SbP5As6 (Cm)

SbP5As6 was derived from SbAs (C2/m; itself made from Sb by substitution) by replacing 83.3% of the Sb by Bi in an ordered pattern, then replacing Bi by Sn, then replacing Sn by P.

The geometry is from PBE (our DFT code, 420 eV cutoff) under symmetry constraints.

Computing times, on virtual CPUs of a shared Intel Xeon (Granite Rapids) server
Method | k-points | One run
PBE (our DFT code) | 4×5×5 | 3 min on 1 CPU
r2SCAN (VASP) | 4×5×5 | not given
One run is the wall time to compute the 12-atom cell from scratch, at fixed geometry with those k-points, plus any analysis of its bands, orbitals and charges, which differs between methods.

The cell's proportions changed by 37% as it relaxed. The density of states is a broadened average over interpolated bands, and can be 20% or more from the value at the Fermi level itself. The formation energy's elemental references include orthorhombic P.

The crystal is monoclinic (Cm). Its primitive cell in POSCAR format:
SbP5As6
1.0
0 8.464 1.1161
-5.4609 -1.1648 2.9278
5.4609 -1.1648 2.9278
As P Sb
6 5 1
Direct
0.7138 0.3673 0.4052
0.7138 0.7386 0.034
0.7135 0.1098 0.7765
0.2806 0.5964 0.5922
0.2806 0.9256 0.263
0.2804 0.2565 0.9232
0.1312 0.8766 0.8772
0.1312 0.2106 0.5433
0.1299 0.5425 0.2092
0.8733 0.125 0.1248
0.8733 0.4581 0.7916
0.8783 0.7931 0.4597

Property | PBE
Formation energy (eV/atom) | 0.059
Volume per atom (Å³) | 23.74
Density of states within 0.4 eV of E_F (states/eV per atom) | 0.15

It has no band gap in PBE, and the states at the Fermi level are mainly As p and P p. The machine-learned potential PET-OMAD-S has no result, as it relaxes the crystal to another structure.

In PBE it is unstable against its elements.